Relaxed structures: Na2PbMnBr6

In Na2PbMnBr6, one Br atom in 18 (site 1 of 2) was replaced by S or I. All runs used one cell of 30 atoms, in which the atoms and the lattice relaxed.

Na2PbMnBr6 (R3), spin-polarized, relaxed in HSE06:
{"group": "R3", "cell": {"a": 7.352, "c": 19.776}, "sites": [["Br", "9b", 0.0056, 0.7115, 0.3958], ["Br", "9b", 0.035, 0.3413, 0.9042], ["Mn", "3a", 0, 0, 0.3078], ["Na", "3a", 0, 0, 0.0001], ["Na", "3a", 0, 0, 0.5065], ["Pb", "3a", 0, 0, 0.8037]]}

Na2PbMnBr6 (R3), spin-polarized, relaxed in PBEsol:
{"group": "R3", "cell": {"a": 7.26, "c": 19.409}, "sites": [["Br", "9b", 0.0122, 0.3734, 0.4293], ["Br", "9b", 0.0477, 0.6742, 0.2717], ["Mn", "3a", 0, 0, 0.6914], ["Na", "3a", 0, 0, 0.4927], ["Na", "3a", 0, 0, 0.9997], ["Pb", "3a", 0, 0, 0.1954]]}

Na2PbMnBr6 (R3), spin-polarized, relaxed in r2SCAN+rVV10:
{"group": "R3", "cell": {"a": 7.225, "c": 19.578}, "sites": [["Br", "9b", 0.0298, 0.3438, 0.9047], ["Br", "9b", 0.0405, 0.6697, 0.0632], ["Mn", "3a", 0, 0, 0.3091], ["Na", "3a", 0, 0, 0.5046], ["Na", "3a", 0, 0, 0.9966], ["Pb", "3a", 0, 0, 0.8042]]}

Na2PbMnBr6 (R3), spin-polarized, relaxed in HISS:
{"group": "R3", "cell": {"a": 7.329, "c": 19.701}, "sites": [["Br", "9b", 0.0057, 0.7112, 0.3959], ["Br", "9b", 0.0344, 0.3403, 0.904], ["Mn", "3a", 0, 0, 0.3076], ["Na", "3a", 0, 0, 0.0004], ["Na", "3a", 0, 0, 0.5066], ["Pb", "3a", 0, 0, 0.8037]]}

S substituting for Br (site 1 of 2) in Na2PbMnBr6 (R3), 1 in 18, spin-polarized, relaxed in HSE06:
30
Lattice="3.6174 6.2616 -0.0968 7.3631 -0.0744 -0.0199 0.053 0.2683 -19.72" pbc="T T T"
Br 8.526 2.557 -18.562
Br 5.268 4.36 -18.569
Br 8.459 6.239 -18.612
Pb 3.733 2.328 -17.012
Na 7.411 4.376 -16.371
Br 2.358 0.402 -15.055
Br 2.702 4.5 -15.086
Br 6.088 2.091 -15.046
Mn 7.464 0.237 -13.617
Na 3.66 2.348 -13.126
Br 4.767 4.749 -11.956
Br 5.225 0.207 -11.892
Br 8.395 2.077 -11.943
Pb 7.353 4.644 -10.392
Na 0.183 0.264 -9.653
Br 5.695 2.219 -8.535
Br 2.341 4.063 -8.536
S 2.77 0.15 -8.377
Mn 3.567 1.976 -7.21
Na 7.269 4.16 -6.721
Br 1.521 1.966 -5.567
Br 4.601 3.769 -5.509
Br 4.782 0.149 -5.27
Pb 3.583 6.175 -3.992
Na 3.689 1.983 -3.202
Br 6.386 2.025 -1.986
Br 9.648 4.212 -2.027
Br 6.032 5.945 -2.01
Mn 7.345 4.11 -0.564
Na 3.673 6.215 -0.108

S substituting for Br (site 1 of 2) in Na2PbMnBr6 (R3), 1 in 18, spin-polarized, relaxed in PBEsol:
30
Lattice="3.5766 6.1771 -0.0883 7.2712 -0.0683 -0.0098 0.0267 0.2594 -19.2925" pbc="T T T"
Br 8.395 2.535 -18.165
Br 5.188 4.281 -18.18
Br 8.302 6.149 -18.215
Pb 3.651 2.296 -16.615
Na 7.287 4.319 -15.982
Br 2.249 0.401 -14.712
Br 5.992 2.027 -14.704
Br 2.658 4.453 -14.738
Mn 7.325 0.233 -13.274
Na 3.601 2.289 -12.799
Br 8.233 2.065 -11.665
Br 4.719 4.694 -11.705
Br 5.178 0.154 -11.641
Pb 7.23 4.537 -10.103
Na 0.163 0.233 -9.384
Br 5.629 2.25 -8.381
Br 2.326 3.973 -8.347
S 2.748 0.215 -8.171
Mn 3.534 1.931 -7.053
Na 7.18 4.106 -6.562
Br 1.536 1.945 -5.436
Br 4.527 3.716 -5.428
Br 4.745 0.199 -5.218
Pb 3.564 6.099 -3.914
Na 3.64 1.968 -3.124
Br 9.482 4.172 -1.982
Br 5.966 5.828 -1.984
Br 6.329 2.025 -1.948
Mn 7.256 4.052 -0.535
Na 3.62 6.125 -0.109

S substituting for Br (site 1 of 2) in Na2PbMnBr6 (R3), 1 in 18, spin-polarized, relaxed in r2SCAN:
30
Lattice="3.5994 6.2104 -0.0915 7.3076 -0.063 -0.0168 0.0451 0.2555 -19.6268" pbc="T T T"
Br 8.437 2.51 -18.465
Br 5.211 4.34 -18.477
Br 8.414 6.181 -18.513
Pb 3.693 2.305 -16.916
Na 7.347 4.342 -16.308
Br 2.321 0.372 -14.964
Br 6.054 2.087 -14.96
Br 2.655 4.465 -14.997
Mn 7.388 0.239 -13.52
Na 3.632 2.313 -13.082
Br 8.34 2.074 -11.863
Br 4.734 4.68 -11.89
Br 5.183 0.204 -11.833
Pb 7.283 4.595 -10.301
Na 0.17 0.241 -9.603
Br 5.698 2.22 -8.495
Br 2.362 4.032 -8.482
S 2.733 0.185 -8.325
Mn 3.549 1.943 -7.18
Na 7.217 4.126 -6.717
Br 1.515 1.973 -5.525
Br 4.596 3.735 -5.489
Br 4.743 0.141 -5.271
Pb 3.579 6.126 -3.975
Na 3.657 1.973 -3.221
Br 6.316 2.03 -1.975
Br 9.572 4.166 -2.01
Br 6.012 5.914 -1.997
Mn 7.296 4.079 -0.544
Na 3.643 6.162 -0.148

S substituting for Br (site 1 of 2) in Na2PbMnBr6 (R3), 1 in 18, spin-polarized, relaxed in r2SCAN+rVV10:
30
Lattice="3.573 6.146 -0.0855 7.244 -0.0567 -0.0236 0.0631 0.2256 -19.4756" pbc="T T T"
Br 8.384 6.092 -18.362
Br 8.355 2.434 -18.314
Br 5.171 4.299 -18.329
Pb 3.673 2.26 -16.786
Na 7.297 4.278 -16.198
Br 2.625 4.396 -14.873
Br 2.317 0.324 -14.843
Br 6.026 2.068 -14.841
Mn 7.333 0.219 -13.412
Na 3.619 2.258 -13.003
Br 8.309 2.041 -11.761
Br 4.704 4.582 -11.788
Br 5.155 0.194 -11.741
Pb 7.229 4.509 -10.213
Na 0.179 0.216 -9.535
Br 5.698 2.188 -8.446
Br 2.386 3.983 -8.4
S 2.704 0.178 -8.263
Mn 3.544 1.914 -7.113
Na 7.168 4.075 -6.689
Br 1.492 1.985 -5.449
Br 4.6 3.699 -5.438
Br 4.684 0.139 -5.255
Pb 3.565 6.074 -3.947
Na 3.618 1.965 -3.216
Br 6.23 2.018 -1.964
Br 9.484 4.11 -1.997
Br 5.967 5.878 -1.985
Mn 7.232 4.038 -0.536
Na 3.602 6.096 -0.177

I substituting for Br (site 1 of 2) in Na2PbMnBr6 (R3), 1 in 18, spin-polarized, relaxed in HSE06:
30
Lattice="3.6894 6.4273 0.0401 7.3567 0.0127 0.0267 -0.0714 -0.0824 -19.8482" pbc="T T T"
Na -0.049 -0.076 -19.819
Br 8.409 2.368 -18.58
Br 5.165 4.161 -18.576
Br 8.345 6.09 -18.551
Pb 3.631 2.048 -17.123
Na 7.306 4.197 -16.372
Br 2.237 0.083 -15.162
Br 5.997 1.818 -15.152
Br 2.648 4.239 -15.138
Mn 3.629 6.324 -13.746
Na 3.602 2.062 -13.235
Br 8.288 1.79 -12.038
Br 4.724 4.47 -11.98
Br 8.801 6.275 -12.025
Pb 7.281 4.189 -10.489
Na 10.812 6.394 -9.859
I 2.567 0.067 -8.542
Br 2.358 4.066 -8.459
Br 5.978 2.302 -8.439
Mn 3.713 2.259 -7.015
Na 7.418 4.279 -6.497
Br 4.8 0.329 -5.318
Br 1.575 2.15 -5.27
Br 4.761 4.054 -5.284
Pb 7.358 0.038 -3.835
Na 3.699 2.154 -3.096
Br 6.39 2.206 -1.853
Br 9.68 4.495 -1.83
Br 6.086 6.199 -1.837
Mn 7.38 4.297 -0.452

I substituting for Br (site 1 of 2) in Na2PbMnBr6 (R3), 1 in 18, spin-polarized, relaxed in PBEsol:
30
Lattice="3.6444 6.3513 0.0424 7.2597 0.0168 0.0259 -0.0696 -0.0914 -19.4787" pbc="T T T"
Na -0.05 -0.082 -19.447
Br 8.303 2.35 -18.246
Br 5.111 4.092 -18.243
Br 8.219 6.002 -18.219
Pb 3.585 2.014 -16.792
Na 7.213 4.14 -16.047
Br 2.181 0.08 -14.875
Br 5.938 1.756 -14.871
Br 2.644 4.208 -14.863
Mn 3.59 6.236 -13.475
Na 3.562 2.039 -12.983
Br 8.163 1.764 -11.828
Br 4.671 4.434 -11.764
Br 8.697 6.174 -11.829
Pb 7.203 4.128 -10.275
Na 10.668 6.32 -9.662
I 2.559 0.103 -8.393
Br 5.879 2.279 -8.263
Br 2.34 3.988 -8.299
Mn 3.659 2.222 -6.872
Na 7.313 4.232 -6.367
Br 4.731 0.342 -5.233
Br 1.565 2.111 -5.182
Br 4.675 4.004 -5.2
Pb 7.26 0.04 -3.753
Na 3.651 2.13 -3.018
Br 6.33 2.212 -1.819
Br 9.522 4.45 -1.793
Br 6.02 6.095 -1.805
Mn 7.283 4.248 -0.43

I substituting for Br (site 1 of 2) in Na2PbMnBr6 (R3), 1 in 18, spin-polarized, relaxed in r2SCAN:
30
Lattice="3.6647 6.3817 0.0424 7.302 0.0158 0.0293 -0.0781 -0.085 -19.7954" pbc="T T T"
Br 8.325 2.327 -18.522
Br 5.11 4.155 -18.517
Br 8.304 6.04 -18.494
Pb 3.598 2.03 -17.072
Na 7.248 4.164 -16.345
Br 2.218 0.055 -15.112
Br 5.968 1.815 -15.104
Br 2.604 4.218 -15.093
Mn 3.6 6.274 -13.697
Na 3.574 2.049 -13.233
Br 8.245 1.78 -12.005
Br 8.72 6.25 -11.991
Br 4.671 4.418 -11.938
Pb 7.23 4.155 -10.45
Na 10.729 6.352 -9.851
I 2.527 0.088 -8.515
Br 5.941 2.262 -8.396
Br 2.358 4.054 -8.427
Mn 3.682 2.241 -6.982
Na 7.357 4.25 -6.508
Br 4.745 0.305 -5.296
Br 4.747 4.022 -5.262
Br 1.551 2.161 -5.246
Pb 7.303 0.04 -3.817
Na 3.672 2.139 -3.104
Br 6.322 2.205 -1.836
Br 9.612 4.441 -1.811
Br 6.063 6.168 -1.823
Mn 7.326 4.268 -0.434
Na 0.022 0.007 -0.007

I substituting for Br (site 1 of 2) in Na2PbMnBr6 (R3), 1 in 18, spin-polarized, relaxed in r2SCAN+rVV10:
30
Lattice="3.6273 6.3212 0.0428 7.2275 0.0157 0.0308 -0.082 -0.0839 -19.6506" pbc="T T T"
Br 8.215 2.28 -18.376
Br 5.042 4.146 -18.371
Br 8.245 5.975 -18.349
Pb 3.558 2.009 -16.948
Na 7.168 4.124 -16.237
Br 2.202 0.035 -14.998
Br 5.917 1.816 -14.99
Br 2.551 4.182 -14.985
Mn 3.559 6.211 -13.59
Na 3.534 2.038 -13.165
Br 8.179 1.767 -11.912
Br 8.608 6.214 -11.901
Br 4.603 4.359 -11.84
Pb 7.159 4.115 -10.361
Na 6.984 -0.023 -9.843
I 2.467 0.096 -8.444
Br 2.353 4.038 -8.363
Br 5.891 2.215 -8.323
Mn 3.643 2.215 -6.917
Na 7.281 4.21 -6.49
Br 4.672 0.275 -5.248
Br 1.524 2.175 -5.192
Br 4.733 3.974 -5.206
Pb 7.23 0.037 -3.79
Na 3.637 2.117 -3.09
Br 6.237 2.186 -1.818
Br 9.527 4.377 -1.793
Br 6.017 6.126 -1.81
Mn 7.252 4.225 -0.42
Na 0.022 0.007 -0.039

I substituting for Br (site 1 of 2) in Na2PbMnBr6 (R3), 1 in 18, spin-polarized, relaxed in HISS:
30
Lattice="3.6792 6.4093 0.0415 7.3335 0.0144 0.0269 -0.072 -0.0864 -19.7713" pbc="T T T"
Na -0.05 -0.079 -19.736
Br 8.384 2.356 -18.505
Br 5.146 4.146 -18.5
Br 8.32 6.072 -18.475
Pb 3.62 2.038 -17.056
Na 7.284 4.182 -16.305
Br 2.237 0.082 -15.108
Br 5.973 1.813 -15.099
Br 2.641 4.216 -15.085
Mn 3.62 6.301 -13.696
Na 3.59 2.054 -13.176
Br 8.261 1.785 -11.989
Br 8.769 6.252 -11.98
Br 4.712 4.453 -11.928
Pb 7.26 4.175 -10.446
Na 10.772 6.377 -9.819
I 2.554 0.061 -8.516
Br 5.967 2.297 -8.407
Br 2.342 4.056 -8.431
Mn 3.702 2.253 -6.988
Na 7.395 4.268 -6.462
Br 4.786 0.327 -5.293
Br 4.748 4.047 -5.259
Br 1.569 2.145 -5.244
Pb 7.337 0.04 -3.82
Na 3.688 2.15 -3.079
Br 6.371 2.195 -1.85
Br 9.658 4.488 -1.826
Br 6.063 6.187 -1.833
Mn 7.358 4.286 -0.452
